Relaxed structures: Si2CO6

In Si2CO6, every Si atom was replaced by Ge or Sn. Each began in the structure of Si2CO6, and the atoms and the lattice relaxed within its symmetry.

Sn2CO6 (C222), unstable to distortion according to a learned potential, relaxed in PBEsol (VASP):
{"group": "C222", "cell": {"a": 5.393, "b": 9.056, "c": 6.042}, "sites": [["C", "2b", 0, 0.5, 0], ["O", "4h", 0, 0.1634, 0.5], ["O", "8l", 0.1615, 0.4184, 0.1302], ["Sn", "4k", 0.25, 0.25, 0.3099]]}

Ge2CO6 (C222), held on the lattice of Si2CO6, relaxed in PBEsol (VASP):
{"group": "C222", "cell": {"a": 4.9, "b": 8.133, "c": 5.261}, "sites": [["C", "2b", 0, 0.5, 0], ["Ge", "4k", 0.25, 0.25, 0.3268], ["O", "4h", 0, 0.1575, 0.5], ["O", "8l", 0.1782, 0.4161, 0.1473]]}
